Trigonal Zr6CSn from first principles

This crystal was built from Ti6CSb (R-3) by replacing Ti by Zr, then replacing Sb by Sn.

Structure relaxed by r2SCAN in our DFT code. Relaxed separately: the hybrid HSE06 (our DFT code), PBEsol (our DFT code) and the machine-learned potential SevenNet-0.

Computing times, on virtual CPUs of a shared AMD EPYC server
Method | k-points | One run
r2SCAN (our DFT code) | 7×7×7 | 76 s on 1 CPU
PBEsol (our DFT code) | 7×7×7 | 45 s on 1 CPU
MS-B86bl (VASP) | 7×7×7 | not given
r2SCAN+SOC (our DFT code) | 7×7×7 | 76 s on 2 CPUs
HSE06 (our DFT code) | 6×6×6 | 37 s on 6 CPUs
SevenNet-0 | n/a | under 1 s on 1 CPU
One run is the wall time to compute the 8-atom cell from scratch, at fixed geometry with those k-points, plus any analysis of its bands, orbitals and charges, which differs between methods.

The formation energy's elemental references include diamond-cubic C. HSE06 tends to make a metal's bands too wide and its moments too large, so a GGA is often nearer to measurement. The density of states is a broadened average over interpolated bands, and can be 20% or more from the value at the Fermi level itself.

Property | r2SCAN | HSE06 | PBEsol | SevenNet-0
Formation energy (eV/atom) | −0.442 | −0.445 | −0.409 | −0.400
Volume per atom (Å³) | 21.03 | 20.96 | 20.25 | 21.12
Bulk modulus (GPa) | 109 | 114 | 111 | 88
Density of states at E_F (states/eV per atom) | 0.84 | 0.58 | 0.97 | n/a
Shear modulus (GPa) | 52 | 59 | 48 | 16
Debye temperature from elasticity (K) | 336 | 357 | 322 | 191
Highest phonon at Γ (cm⁻¹) | n/a | 591 | 588 | 504

It has no band gap in r2SCAN, and the states at the Fermi level are mainly Zr d. It has none in HSE06 either.

At 0 K, PBEsol finds no imaginary vibration at the zone centre.

The crystal is trigonal (R-3). Its primitive cell in POSCAR format:
Zr6CSn
1.0
4.3461 2.5092 2.5712
-4.3461 2.5092 2.5712
0 -5.0185 2.5712
C Zr Sn
1 6 1
Direct
0 0 0
0.0932 0.6769 0.7579
0.9068 0.3231 0.2421
0.6769 0.7579 0.0932
0.3231 0.2421 0.9068
0.7579 0.0932 0.6769
0.2421 0.9068 0.3231
0.5 0.5 0.5